Relaxed structures: In2GaN3

In In2GaN3, every N atom was replaced by P, As or Sb. Each began in the structure of In2GaN3, and the atoms and the lattice relaxed within its symmetry.

In2GaAs3 (Cmc21), relaxed in PBE (VASP):
{"group": "Cmc2_1", "cell": {"a": 12.782, "b": 7.383, "c": 7.002}, "sites": [["As", "4a", 0, 0.3501, 0.1416], ["As", "8b", 0.1582, 0.1758, 0.6169], ["Ga", "4a", 0, 0.3394, 0.501], ["In", "8b", 0.1639, 0.1689, 0.9993]]}
